Relaxed structures: Hf3Fe2Ni

One point defect at a time was put into Hf3Fe2Ni: Ni-on-Fe antisite; Ni vacancy; Hf vacancy (next to 8 Fe). The perfect cell has 24 atoms. Its lattice was held, and the atoms relaxed.

A neutral Ni-on-Fe antisite in Hf3Fe2Ni (P4/mmm), 24-atom cell, relaxed in r2SCAN:
{"group": "I4mm", "cell": {"a": 6.228, "c": 19.079}, "sites": [["Fe", "2a", 0, 0, 0.1673], ["Fe", "2a", 0, 0, 0.667], ["Fe", "2a", 0, 0, 0.8336], ["Fe", "4b", 0, 0.5, 0.1675], ["Fe", "4b", 0, 0.5, 0.3331], ["Hf", "8c", 0.2489, 0.2489, 0.7497], ["Hf", "8c", 0.249, 0.249, 0.0849], ["Hf", "8c", 0.2492, 0.2492, 0.4153], ["Ni", "2a", 0, 0, 0.3267], ["Ni", "2a", 0, 0, 0.5064], ["Ni", "2a", 0, 0, 0.9966], ["Ni", "4b", 0, 0.5, 0.0007]]}

A neutral Ni-on-Fe antisite in Hf3Fe2Ni (P4/mmm), 24-atom cell, relaxed in PBEsol:
{"group": "I4mm", "cell": {"a": 6.169, "c": 19.021}, "sites": [["Fe", "2a", 0, 0, 0.1674], ["Fe", "2a", 0, 0, 0.667], ["Fe", "2a", 0, 0, 0.8332], ["Fe", "4b", 0, 0.5, 0.1674], ["Fe", "4b", 0, 0.5, 0.3329], ["Hf", "8c", 0.2488, 0.2488, 0.7496], ["Hf", "8c", 0.2493, 0.2493, 0.0853], ["Hf", "8c", 0.2499, 0.2499, 0.915], ["Ni", "2a", 0, 0, 0.3287], ["Ni", "2a", 0, 0, 0.5039], ["Ni", "2a", 0, 0, 0.9985], ["Ni", "4b", 0, 0.5, 0.0005]]}

A neutral Ni vacancy in Hf3Fe2Ni (P4/mmm), 24-atom cell, relaxed in r2SCAN:
{"group": "I4/mmm", "cell": {"a": 6.228, "c": 19.079}, "sites": [["Fe", "4e", 0, 0, 0.164], ["Fe", "4e", 0, 0, 0.3319], ["Fe", "8g", 0, 0.5, 0.167], ["Hf", "8f", 0.25, 0.25, 0.25], ["Hf", "16m", 0.2458, 0.2458, 0.4162], ["Ni", "2a", 0, 0, 0], ["Ni", "4c", 0, 0.5, 0]]}

A neutral Ni vacancy in Hf3Fe2Ni (P4/mmm), 24-atom cell, relaxed in PBEsol:
{"group": "I4/mmm", "cell": {"a": 6.169, "c": 19.021}, "sites": [["Fe", "4e", 0, 0, 0.1639], ["Fe", "4e", 0, 0, 0.3317], ["Fe", "8g", 0, 0.5, 0.1669], ["Hf", "8f", 0.25, 0.25, 0.25], ["Hf", "16m", 0.2463, 0.2463, 0.4157], ["Ni", "2a", 0, 0, 0], ["Ni", "4c", 0, 0.5, 0]]}

A neutral Hf vacancy (next to 8 Fe) in Hf3Fe2Ni (P4/mmm), 24-atom cell, relaxed in r2SCAN:
{"group": "I4/mmm", "cell": {"a": 6.228, "c": 19.079}, "sites": [["Fe", "16m", 0.2428, 0.2428, 0.4146], ["Hf", "2b", 0, 0, 0.5], ["Hf", "4c", 0, 0.5, 0], ["Hf", "4e", 0, 0, 0.1542], ["Hf", "4e", 0, 0, 0.3343], ["Hf", "8g", 0, 0.5, 0.1638], ["Ni", "8f", 0.25, 0.25, 0.25]]}

A neutral Hf vacancy (next to 8 Fe) in Hf3Fe2Ni (P4/mmm), 24-atom cell, relaxed in PBEsol:
{"group": "I4/mmm", "cell": {"a": 6.169, "c": 19.021}, "sites": [["Fe", "16m", 0.2434, 0.2434, 0.4153], ["Hf", "2b", 0, 0, 0.5], ["Hf", "4c", 0, 0.5, 0], ["Hf", "4e", 0, 0, 0.1545], ["Hf", "4e", 0, 0, 0.3349], ["Hf", "8g", 0, 0.5, 0.1635], ["Ni", "8f", 0.25, 0.25, 0.25]]}
